Relaxed structures: KNa2YCl6

In KNa2YCl6, one Cl atom in 18 (site 1 of 2) was replaced by O, Se or Te. All runs used one cell of 30 atoms, in which the atoms and the lattice relaxed.

O substituting for Cl (site 1 of 2) in KNa2YCl6 (R3), 1 in 18, spin-polarized, relaxed in HSE06:
30
Lattice="-7.2336 0.0395 -0.0854 3.5817 6.1196 0.1328 -0.2376 -0.2855 -19.2752" pbc="T T T"
Cl 0.988 2.179 -17.993
Cl -2.262 3.589 -18.013
Cl 0.566 5.675 -17.952
Na -3.883 1.783 -16.728
Y -0.254 3.784 -16.293
Cl -1.503 1.849 -14.982
Cl 2.002 3.691 -14.896
Cl -1.361 5.753 -14.904
Na 3.322 5.803 -13.518
K -3.871 1.673 -12.844
Cl 0.557 1.558 -11.624
Cl -2.81 4.181 -11.483
Cl 1.302 5.607 -11.258
Na -0.429 3.774 -10.395
Y 3.39 5.856 -9.622
Cl -1.448 5.989 -8.596
Cl -1.145 1.878 -8.495
O -4.676 4.293 -8.434
Na -3.77 2.287 -7.472
K 0.107 4.139 -6.536
Cl -5.601 1.9 -5.309
Cl -2.759 3.98 -5.291
Cl -2.358 0.448 -5.248
Na -7.204 0.082 -4.017
Y -3.57 2.102 -3.598
Cl -4.829 0.193 -2.261
Cl -1.312 2.011 -2.21
Cl -4.672 4.086 -2.218
Na 0.005 4.127 -0.861
K -3.637 6.15 0.014

O substituting for Cl (site 1 of 2) in KNa2YCl6 (R3), 1 in 18, spin-polarized, relaxed in PBEsol:
30
Lattice="-7.1555 0.0341 -0.0709 3.547 6.085 0.1457 -0.2018 -0.3531 -18.8356" pbc="T T T"
Cl 1.01 2.116 -17.599
Cl -2.217 3.499 -17.611
Cl 0.577 5.581 -17.542
Na -3.813 1.702 -16.315
Y -0.227 3.695 -15.895
Cl -1.481 1.768 -14.616
Cl 2.017 3.583 -14.519
Cl -1.302 5.657 -14.511
Na 3.316 5.692 -13.18
K -3.8 1.6 -12.487
Cl 0.56 1.487 -11.38
Cl -2.748 4.091 -11.171
Cl 1.331 5.508 -10.949
Na -0.365 3.676 -10.116
Y -3.752 5.812 -9.397
Cl -1.34 5.91 -8.377
Cl -1.066 1.835 -8.233
O -4.641 4.239 -8.193
Na -3.724 2.213 -7.355
K 0.154 4.108 -6.361
Cl -2.792 3.97 -5.26
Cl -2.335 0.466 -5.16
Cl -5.552 1.843 -5.217
Na 0.021 0.041 -3.851
Y -3.544 2.103 -3.53
Cl -4.796 0.214 -2.195
Cl -1.291 2.014 -2.169
Cl -4.61 4.083 -2.152
Na 0.005 4.116 -0.839
K 0.003 0.013 -0.018

O substituting for Cl (site 1 of 2) in KNa2YCl6 (R3), 1 in 18, spin-polarized, relaxed in r2SCAN:
30
Lattice="-7.1671 0.0377 -0.0722 3.5499 6.082 0.128 -0.2028 -0.2922 -19.0648" pbc="T T T"
Cl 1.04 2.169 -17.826
Cl -2.228 3.529 -17.844
Cl 0.569 5.658 -17.778
Na -3.818 1.763 -16.504
Y -0.226 3.752 -16.117
Cl -1.469 1.804 -14.814
Cl 2.034 3.659 -14.72
Cl -1.341 5.721 -14.73
Na 3.316 5.756 -13.352
K -3.807 1.66 -12.684
Cl 0.565 1.573 -11.506
Cl -2.715 4.145 -11.351
Cl 1.323 5.543 -11.173
Na -0.362 3.755 -10.205
Y -3.78 5.852 -9.583
Cl -1.367 5.954 -8.492
Cl -1.12 1.864 -8.365
O -4.663 4.246 -8.344
Na -3.736 2.239 -7.397
K 0.114 4.104 -6.446
Cl -5.569 1.846 -5.271
Cl -2.772 3.982 -5.283
Cl -2.313 0.453 -5.216
Na -7.14 0.078 -3.934
Y -3.541 2.094 -3.565
Cl -4.794 0.181 -2.222
Cl -1.274 2.01 -2.185
Cl -4.641 4.079 -2.181
Na 0.007 4.105 -0.839
K -7.158 0.038 -0.095

Se substituting for Cl (site 1 of 2) in KNa2YCl6 (R3), 1 in 18, spin-polarized, relaxed in HSE06:
30
Lattice="-7.2216 -0.0191 0.0222 3.6274 6.2208 -0.0649 0.06 0.1686 -19.615" pbc="T T T"
K 3.671 6.365 -19.664
Cl 1.282 2.662 -18.396
Cl -1.954 4.06 -18.398
Cl 0.885 6.163 -18.421
Na -3.542 2.239 -17.056
Y 0.074 4.31 -16.704
Cl 2.364 4.237 -15.373
Cl -4.621 0.121 -15.315
Cl -1.147 2.397 -15.333
Na 0.065 0.191 -14.027
K -3.542 2.242 -13.136
Cl -2.298 4.779 -11.968
Cl 1.692 6.166 -11.972
Cl 0.916 2.122 -11.842
Na 0.014 4.404 -10.552
Y 0.089 0.202 -10.205
Cl -1.082 2.073 -8.786
Se -4.722 4.274 -8.767
Cl -1.274 6.243 -8.827
Na -3.532 1.983 -7.334
K -0.076 4.077 -6.57
Cl -2.421 0.356 -5.239
Cl -5.666 1.792 -5.218
Cl -2.804 3.876 -5.233
Na -3.613 6.176 -3.942
Y -3.636 2.012 -3.535
Cl -4.849 0.096 -2.168
Cl -1.344 1.933 -2.199
Cl -4.683 4.039 -2.195
Na 0.004 4.11 -0.922

Se substituting for Cl (site 1 of 2) in KNa2YCl6 (R3), 1 in 18, spin-polarized, relaxed in PBEsol:
30
Lattice="-7.1516 -0.0043 0.022 3.5797 6.1418 -0.0606 0.0595 0.1563 -19.2659" pbc="T T T"
K -3.526 6.267 -19.273
Cl 1.275 2.625 -18.086
Cl -1.941 3.997 -18.086
Cl 0.859 6.094 -18.115
Na -3.513 2.213 -16.733
Y 0.07 4.255 -16.401
Cl 2.343 4.163 -15.08
Cl -4.558 0.139 -15.027
Cl -1.159 2.367 -15.039
Na 0.072 0.193 -13.785
K -3.499 2.217 -12.869
Cl -2.267 4.747 -11.786
Cl 1.66 6.055 -11.769
Cl 0.909 2.111 -11.636
Na -0.021 4.337 -10.333
Y 0.084 0.19 -10.018
Cl -1.074 2.077 -8.64
Se -4.692 4.214 -8.611
Cl -1.295 6.133 -8.622
Na -3.498 1.951 -7.22
K -0.073 4.023 -6.439
Cl -2.385 0.356 -5.164
Cl -5.613 1.764 -5.155
Cl -2.804 3.847 -5.18
Na -3.592 6.109 -3.857
Y -3.606 1.996 -3.476
Cl -4.825 0.104 -2.118
Cl -1.333 1.903 -2.148
Cl -4.635 4.015 -2.148
Na -0.006 4.063 -0.91

Se substituting for Cl (site 1 of 2) in KNa2YCl6 (R3), 1 in 18, spin-polarized, relaxed in r2SCAN:
30
Lattice="-7.1696 -0.0109 0.0208 3.5945 6.1638 -0.0605 0.0561 0.1572 -19.41" pbc="T T T"
K 3.636 6.299 -19.445
Cl 0.853 6.131 -18.253
Cl 1.3 2.636 -18.225
Cl -1.957 3.992 -18.227
Na -3.521 2.219 -16.843
Y 0.069 4.269 -16.529
Cl -1.156 2.354 -15.158
Cl 2.363 4.197 -15.197
Cl -4.601 0.14 -15.148
Na 0.066 0.19 -13.87
K -3.517 2.215 -12.98
Cl -2.256 4.745 -11.875
Cl 1.649 6.059 -11.858
Cl 0.885 2.119 -11.746
Na -0.014 4.34 -10.405
Y 0.081 0.187 -10.1
Cl -1.09 2.085 -8.706
Se -4.696 4.214 -8.662
Cl -1.268 6.179 -8.708
Na -3.498 1.954 -7.254
K -0.077 4.044 -6.49
Cl -2.366 0.353 -5.202
Cl -5.633 1.75 -5.197
Cl -2.81 3.871 -5.211
Na -3.591 6.125 -3.867
Y -3.612 1.999 -3.503
Cl -1.317 1.927 -2.166
Cl -4.667 4.028 -2.166
Cl -4.829 0.079 -2.138
Na -0.002 4.077 -0.899

Te substituting for Cl (site 1 of 2) in KNa2YCl6 (R3), 1 in 18, spin-polarized, relaxed in HSE06:
30
Lattice="-7.254 -0.0402 0.0309 3.6619 6.2667 -0.1285 0.0835 0.3537 -19.7426" pbc="T T T"
K 3.711 6.574 -19.829
Cl 0.917 6.352 -18.594
Cl 1.301 2.846 -18.541
Cl -1.938 4.252 -18.546
Na -3.535 2.418 -17.207
Y 0.098 4.513 -16.862
Cl -1.125 2.604 -15.482
Cl 2.396 4.448 -15.54
Cl -4.62 0.302 -15.437
Na 0.081 0.385 -14.186
K -3.533 2.449 -13.27
Cl -2.256 5.022 -12.198
Cl 1.757 6.421 -12.171
Cl 0.94 2.352 -11.99
Na 0.038 4.668 -10.761
Y 0.142 0.42 -10.365
Cl -4.901 0.18 -8.902
Cl -1.074 2.178 -8.869
Te -4.67 4.353 -8.816
Na -3.452 1.906 -7.311
K -0.096 4.058 -6.577
Cl -2.438 0.296 -5.208
Cl -5.687 1.737 -5.2
Cl -2.795 3.821 -5.197
Na -3.611 6.162 -3.974
Y -3.665 1.966 -3.511
Cl -1.367 1.891 -2.181
Cl -4.709 4.009 -2.198
Cl -4.88 0.053 -2.137
Na 0 4.099 -0.948

Te substituting for Cl (site 1 of 2) in KNa2YCl6 (R3), 1 in 18, spin-polarized, relaxed in PBEsol:
30
Lattice="-7.1855 -0.0252 0.0297 3.6149 6.1778 -0.1227 0.0802 0.3387 -19.3979" pbc="T T T"
K 3.663 6.468 -19.461
Cl 0.889 6.275 -18.294
Cl 1.292 2.803 -18.232
Cl -1.925 4.181 -18.239
Na -3.508 2.39 -16.888
Y 0.093 4.453 -16.562
Cl 2.374 4.372 -15.252
Cl -4.559 0.327 -15.157
Cl -1.141 2.575 -15.187
Na 0.086 0.391 -13.95
K -3.492 2.425 -13.009
Cl -2.222 4.985 -12.024
Cl 1.723 6.3 -11.976
Cl 0.946 2.337 -11.773
Na -0.008 4.586 -10.534
Y 0.13 0.4 -10.184
Cl -1.287 6.304 -8.799
Cl -1.082 2.189 -8.747
Te -4.643 4.261 -8.675
Na -3.416 1.858 -7.188
K -0.1 3.999 -6.462
Cl -2.404 0.281 -5.122
Cl -5.632 1.715 -5.139
Cl -2.788 3.784 -5.145
Na -3.587 6.087 -3.889
Y -3.634 1.946 -3.45
Cl -4.657 3.984 -2.151
Cl -4.86 0.063 -2.085
Cl -1.354 1.859 -2.128
Na -0.008 4.046 -0.94

Te substituting for Cl (site 1 of 2) in KNa2YCl6 (R3), 1 in 18, spin-polarized, relaxed in r2SCAN:
30
Lattice="-7.2057 -0.0355 0.031 3.6338 6.2089 -0.1227 0.0841 0.3357 -19.536" pbc="T T T"
K 3.684 6.503 -19.604
Cl 1.325 2.813 -18.365
Cl -1.933 4.178 -18.372
Cl 0.892 6.314 -18.424
Na -3.508 2.393 -16.992
Y 0.1 4.468 -16.683
Cl 2.402 4.407 -15.363
Cl -4.597 0.321 -15.271
Cl -1.132 2.561 -15.302
Na 0.085 0.383 -14.03
K -3.506 2.417 -13.111
Cl -2.206 4.978 -12.105
Cl 1.72 6.302 -12.055
Cl 0.915 2.335 -11.899
Na 0.009 4.58 -10.608
Y 0.136 0.392 -10.263
Cl -4.87 0.149 -8.771
Cl -1.075 2.198 -8.808
Te -4.639 4.279 -8.707
Na -3.407 1.863 -7.227
K -0.108 4.034 -6.505
Cl -2.387 0.285 -5.162
Cl -5.656 1.7 -5.177
Cl -2.796 3.811 -5.167
Na -3.586 6.111 -3.895
Y -3.644 1.95 -3.472
Cl -4.692 3.999 -2.164
Cl -4.866 0.036 -2.102
Cl -1.341 1.884 -2.144
Na -0.003 4.064 -0.926
